Crystal record: In4Al2B2Sb3As5 (P1)

This crystal was modelled from In2AlBSb4 (Pmm2; itself made from InAlSb2 by substitution) by replacing 62.5% of the Sb by As in an ordered pattern, then rearranging the As and Sb atoms into a pattern of space group P1.

How was it computed?
r2SCAN: meta-GGA DFT (VASP), gave the structure
LDA: plane-wave DFT (GPAW), relaxed for itself
PET-OMAD-S+D3(BJ): machine-learned potential, relaxed for itself

Computing times, on virtual CPUs of a shared server
Method | k-points | One run
r2SCAN (VASP) | 4×4×3 | not given
r2SCAN (GPAW) | 4×4×3 | 26 min on 8 CPUs
LDA (GPAW) | 4×4×3 | 5.8 min on 8 CPUs
SCAN (VASP) | 4×4×3 | not given
HSE06 (VASP) | 2×2×2 | not given
PET-OMAD-S+D3(BJ) | n/a | under 1 s on 1 CPU
One run is the wall time to compute the 16-atom cell from scratch, at fixed geometry with those k-points, plus any analysis of its bands, orbitals and charges, which differs between methods.

Where are the atoms?
Triclinic, P1 (No. 1), with a = 7.244 Å, b = 7.245 Å, c = 8.205 Å, α = 90.1°, β = 90.0°, γ = 111.0°
B (0.020, 0.999, 0.502), (0.494, 0.482, 0.513)
Al (0.010, 0.011, 0.001), (0.484, 0.490, 0.985)
In (0.997, 0.499, 0.730), (0.488, 0.012, 0.728), (0.018, 0.502, 0.270), (0.483, 0.987, 0.271)
As (0.123, 0.375, 0.996), (0.105, 0.894, 0.724), (0.605, 0.393, 0.723), (0.162, 0.340, 0.505), (0.103, 0.893, 0.278)
Sb (0.623, 0.875, 0.995), (0.658, 0.838, 0.505), (0.607, 0.390, 0.274)

What is known of its stability?
At 0 K, PET-OMAD-S+D3(BJ) finds no imaginary vibration at the zone centre. In r2SCAN another ordering, of space group C2, lies 27 meV/atom lower.

What does the calculation predict?
Property | Method and value
Formation energy (eV/atom) | r2SCAN gives −0.078, LDA gives 0.034, PET-OMAD-S+D3(BJ) gives 0.089
Volume per atom (Å³) | r2SCAN gives 25.13, LDA gives 23.98, PET-OMAD-S+D3(BJ) gives 23.94
Bulk modulus (GPa) | PET-OMAD-S+D3(BJ) gives 65

It has no band gap in r2SCAN.